Relaxed structures: TaZrCN

A uniaxial stress strained TaZrCN along [1-100]. Positive strain is tensile. The atoms and the rest of the lattice relaxed, so that the only stress is the imposed one.

TaZrCN (P3m1), -2.4% uniaxial strain along [1-100], relaxed in PBEsol (Quantum ESPRESSO):
{"group": "Cm", "cell": {"a": 5.174, "b": 3.087, "c": 5.782, "beta": 90.1}, "sites": [["C", "2a", 0.4977, 0.5, 0.0138], ["N", "2a", 0.4994, 0.5, 0.4883], ["Ta", "2a", 0.3328, 0, 0.2473], ["Zr", "2a", 0.3368, 0, 0.7506]]}

TaZrCN (P3m1), -1.2% uniaxial strain along [1-100], relaxed in PBEsol (Quantum ESPRESSO):
{"group": "Cm", "cell": {"a": 5.237, "b": 3.074, "c": 5.775, "beta": 90.03}, "sites": [["C", "2a", 0.4989, 0.5, 0.0139], ["N", "2a", 0.4997, 0.5, 0.4883], ["Ta", "2a", 0.3331, 0, 0.2472], ["Zr", "2a", 0.335, 0, 0.7506]]}

TaZrCN (P3m1), +1.2% uniaxial strain along [1-100], relaxed in PBEsol (Quantum ESPRESSO):
{"group": "Cm", "cell": {"a": 5.364, "b": 3.048, "c": 5.762, "beta": 90.01}, "sites": [["C", "2a", 0.499, 0.5, 0.014], ["N", "2a", 0.4998, 0.5, 0.4883], ["Ta", "2a", 0.1663, 0.5, 0.2471], ["Zr", "2a", 0.1682, 0.5, 0.7506]]}

TaZrCN (P3m1), +2.4% uniaxial strain along [1-100], relaxed in PBEsol (Quantum ESPRESSO):
{"group": "Cm", "cell": {"a": 5.428, "b": 3.037, "c": 5.756, "beta": 90.0}, "sites": [["C", "2a", 0.498, 0.5, 0.9859], ["N", "2a", 0.4998, 0.5, 0.5117], ["Ta", "2a", 0.1659, 0.5, 0.7529], ["Zr", "2a", 0.1696, 0.5, 0.2494]]}

TaZrCN (P3m1), +2.4% uniaxial strain along [1-100], other dimensions held, relaxed in PBEsol (Quantum ESPRESSO):
{"group": "Cm", "cell": {"a": 5.428, "b": 3.06, "c": 5.769, "beta": 90.0}, "sites": [["C", "2a", 0.4984, 0.5, 0.9857], ["N", "2a", 0.5, 0.5, 0.5119], ["Ta", "2a", 0.1661, 0.5, 0.7531], ["Zr", "2a", 0.1688, 0.5, 0.2494]]}
